Relaxed structures: WCrB8

The amount of C in WCrB8 was varied, by putting it in place of one B atom (site 2 of 4) in cells of 30, 20 and 10 atoms. In each cell the atoms and the lattice relaxed.

C substituting for B (site 2 of 4) in WCrB8 (C2/m), 4.17% C, relaxed in PBE (VASP):
30
Lattice="-4.3954 0.537 -3.683 4.3954 0.537 -3.683 0 -7.4235 -0.0087" pbc="T T T"
Cr 0 -6.346 -7.373
B 0 -0.916 -6.721
B -1.429 -6.103 -5.657
B 1.429 -6.103 -5.657
B 0 -2.404 -5.686
B -1.469 -3.566 -5.399
B 1.469 -3.566 -5.399
C 0 0.301 -5.407
B 0 -0.996 -4.349
B -1.464 -4.883 -4.211
B 1.464 -4.883 -4.211
B -2.933 -1.031 -4.212
B 2.933 -1.031 -4.212
W -2.926 -3.17 -3.681
W 0 -3.158 -3.692
W 2.926 -3.17 -3.681
Cr -1.46 0.537 -3.687
Cr 1.46 0.537 -3.687
B -2.933 -5.323 -3.151
B 2.933 -5.323 -3.151
B -1.461 -1.459 -3.166
B 1.461 -1.459 -3.166
B 0 -5.305 -3.111
B 0 -6.646 -1.99
B -1.451 -2.77 -1.969
B 1.451 -2.77 -1.969
B 0 -4.034 -1.709
B -1.465 -0.271 -1.706
B 1.465 -0.271 -1.706
B 0 -5.413 -0.58

C substituting for B (site 2 of 4) in WCrB8 (C2/m), 6.25% C, relaxed in PBE (VASP):
20
Lattice="1.4662 0.5334 -3.6795 4.39 -0.5312 3.6764 -1.4647 -6.8868 -3.6944" pbc="T T T"
B 1.499 -6.121 -5.674
B 1.476 -4.882 -4.228
W 2.926 -3.153 -3.677
B 1.463 -1.456 -3.152
B 0.012 -5.33 -3.148
B 2.917 -5.306 -3.126
B 2.897 -6.64 -1.973
B 4.392 -2.912 -2.002
B 1.466 -2.775 -1.97
B 0.008 -4.088 -1.721
B 2.914 -4.073 -1.709
B 1.465 -0.255 -1.697
B 4.399 -1.54 -0.664
B 2.914 -5.415 -0.546
B 1.465 -1.553 -0.538
W 4.389 -3.705 -0.015
Cr 2.991 0.001 -0.011
Cr 5.79 0.002 -0.003
B 2.92 -1.981 0.626
C 2.931 -0.777 1.945

C substituting for B (site 2 of 4) in WCrB8 (C2/m), 12.5% C, relaxed in PBE (VASP):
10
Lattice="-2.9098 0 0 1.4549 -0.5254 3.6802 0 7.3955 0.0282" pbc="T T T"
Cr 0 0.008 0.01
W -1.455 3.728 0.022
B -1.455 1.566 0.568
B 0 5.434 0.638
B -1.455 0.216 1.728
B 0 3.983 1.713
B -1.455 2.803 1.986
C 0 6.622 1.965
B 0 5.35 3.057
B -1.455 1.469 3.16
